Tetragonal ZnIn2GeO6 from first principles

ZnIn2GeO6 was derived from ZnGa2GeO6 (I4/m; itself made from LaAlO3 by substitution) by replacing Ga by In.

How was it computed?
The geometry is from PBEsol (VASP, 520 eV cutoff) under symmetry constraints. Single-point runs followed with the hybrid HSE06@PBE (GPAW). Values from the machine-learned potential MACE-MPA-0 follow a separate relaxation.

Computing times, on virtual CPUs of a shared server
Method | k-points | One run
PBEsol (VASP) | 6×6×6 | not given
r2SCAN+rVV10 (VASP) | 6×6×6 | not given
HSE06@PBE (GPAW) | 4×4×4 | 3.7 min on 4 CPUs
MACE-MPA-0 | n/a | under 1 s on 1 CPU
One run is the wall time to compute the 10-atom cell from scratch, at fixed geometry with those k-points, plus any analysis of its bands, orbitals and charges, which differs between methods.

A machine-learned potential finds that this structure, once disturbed, distorts and gains at least 206 meV per atom. The HSE06@PBE k-mesh misses a band edge, which was reached by a step of 0.24 eV along the PBEsol bands. A review of the runs doubts the band gap from HSE06@PBE (GPAW), as the step to a band edge, which was taken from another method's bands, may not hold here.

Where are the atoms?
{"space_group": "I4/m (No. 87)", "abc_angstrom": [5.504, 5.504, 7.268], "angles": [90, 90, 90], "sites": [["O", "8h", 0.1462, 0.3197, 0], ["O", "4e", 0, 0, 0.2457], ["Zn", "2b", 0, 0, 0.5], ["In", "4d", 0, 0.5, 0.25], ["Ge", "2a", 0, 0, 0]]}

Zn has 6 O at 1.85 to 2.19 Å; In has 4 O at 2.22 Å; Ge has 6 O at 1.79 to 1.94 Å.

What does the calculation predict?
Property | Method and value
Band gap (eV) | PBEsol gives 0.28, HSE06@PBE gives 0.10
Formation energy (eV/atom) | PBEsol gives −1.421, MACE-MPA-0 gives −1.463
Volume per atom (Å³) | PBEsol gives 11.01, MACE-MPA-0 gives 11.46

What is known of its stability?
At 0 K, MACE-MPA-0 finds it unstable, with imaginary vibration at the zone centre (down to 275i cm⁻¹).